Computed properties of Ti2CoCu (P4/nmm)

The starting structure is that of TiCu (P4/nmm), with 1/2 of the Cu replaced by Co in one ordered arrangement.

Method
VASP relaxed the cell in PBE, with PBE PAW potentials (Ti_sv, Co, Cu), a 500 eV cutoff, Gaussian smearing of 0.1 eV. That geometry also served for MS2 (GPAW). A copy was also relaxed with the machine-learned potential PET-OMat-S.

Computing times, on virtual CPUs of a shared server
Method | k-points | One run
PBE (VASP) | 13×13×3 | not given
MS2 (GPAW) | 13×13×3 | 40 min on 8 CPUs
PET-OMat-S | n/a | under 1 s on 1 CPU
One run is the wall time to compute the 8-atom cell from scratch, at fixed geometry with those k-points, plus any analysis of its bands, orbitals and charges, which differs between methods.

The density of states is a broadened average over interpolated bands, and can be 20% or more from the value at the Fermi level itself. Bulk Ti2CoCu was computed with parallel spins. At its relaxed geometry under PBE, the lower of two antiparallel starts ends within 15 meV per magnetic atom, so the true order is left open.

Structure
The crystal is tetragonal (P4/nmm). Its primitive cell in POSCAR format:
Ti2CoCu
1.0
3.0533 0 0
0 3.0533 0
0 0 12.0057
Ti Co Cu
4 2 2
Direct
0 0.5 0.172
0.5 0 0.3189
0 0.5 0.6811
0.5 0 0.828
0.5 0 0.06
0 0.5 0.94
0 0.5 0.4444
0.5 0 0.5556

Properties
Property | PBE | PET-OMat-S | MS2
Formation energy (eV/atom) | −0.145 | −0.162 | n/a
Spin moment per atom (μB) | 0.27 | n/a | 0.33
Volume per atom (Å³) | 13.99 | 13.86 | n/a
Bulk modulus (GPa) | n/a | 139 | n/a
Density of states within 0.4 eV of E_F (states/eV per atom) | 0.94 | n/a | 0.71

It has no band gap in PBE, and the states at the Fermi level are mainly Ti d and Co d.

Stability
At 0 K, PET-OMat-S finds no imaginary vibration in a supercell of 32 atoms.